Relaxed structures: Al2TeSe

Sheets with different numbers of (0001) layers were taken from layered Al2TeSe, stacked as in the bulk. Indices refer to the conventional cell of the ordered crystal (R3m). Each sheet stands free in vacuum, and its atoms and in-plane lattice relaxed.

Al2TeSe (R3m), relaxed in LDA (CP2K):
{"group": "R3m", "cell": {"a": 3.877, "c": 49.604}, "sites": [["Al", "3a", 0, 0, 0.0493], ["Al", "3a", 0, 0, 0.5068], ["Al", "3a", 0, 0, 0.5581], ["Al", "3a", 0, 0, 0.998], ["Se", "3a", 0, 0, 0.3095], ["Se", "3a", 0, 0, 0.9132], ["Te", "3a", 0, 0, 0.4097], ["Te", "3a", 0, 0, 0.813]]}

A sheet of Al2TeSe (R3m), 1 layer, relaxed in LDA (CP2K):
4
Lattice="3.8667 0 0 -1.9333 3.3486 0 0 0 18.011" pbc="T T F"
Se 0 0 6.512
Al 0 2.232 7.601
Al 0 2.232 10.14
Te 0 0 11.489

A sheet of Al2TeSe (R3m), 2 layers, relaxed in PBE+D3(BJ) (Quantum ESPRESSO):
8
Lattice="3.9 0 0 -1.95 3.3775 0 0 0 26.4334" pbc="T T F"
Se 0 0 6.503
Al 0 2.252 7.599
Al 0 2.252 10.149
Te 0 0 11.518
Te 0 2.252 14.917
Al 1.95 1.126 16.284
Al 1.95 1.126 18.835
Se 0 2.252 19.93

A sheet of Al2TeSe (R3m), 2 layers, relaxed in LDA (CP2K):
8
Lattice="3.8703 0 0 -1.9351 3.3517 0 0 0 26.4334" pbc="T T F"
Se 0 0 6.504
Al 0 2.234 7.591
Al 0 2.234 10.13
Te 0 0 11.481
Te 0 2.234 14.954
Al 1.935 1.117 16.303
Al 1.935 1.117 18.843
Se 0 2.234 19.93

A sheet of Al2TeSe (R3m), 3 layers, relaxed in PBE+D3(BJ) (Quantum ESPRESSO):
12
Lattice="3.9016 0 0 -1.9508 3.3789 0 0 0 34.616" pbc="T T F"
Se 0 0 6.52
Al 0 2.253 7.615
Al 0 2.253 10.164
Te 0 0 11.532
Te 0 2.253 14.923
Al 1.951 1.126 16.289
Al 1.951 1.126 18.837
Se 0 2.253 19.926
Se 1.951 1.126 23.087
Al 0 0 24.179
Al 0 0 26.728
Te 1.951 1.126 28.096

A sheet of Al2TeSe (R3m), 3 layers, relaxed in LDA (CP2K):
12
Lattice="3.8729 0 0 -1.9364 3.354 0 0 0 34.616" pbc="T T F"
Se 0 0 6.521
Al 0 2.236 7.606
Al 0 2.236 10.146
Te 0 0 11.495
Te 0 2.236 14.97
Al 1.936 1.118 16.319
Al 1.936 1.118 18.86
Se 0 2.236 19.946
Se 1.936 1.118 23.087
Al 0 0 24.173
Al 0 0 26.714
Te 1.936 1.118 28.061
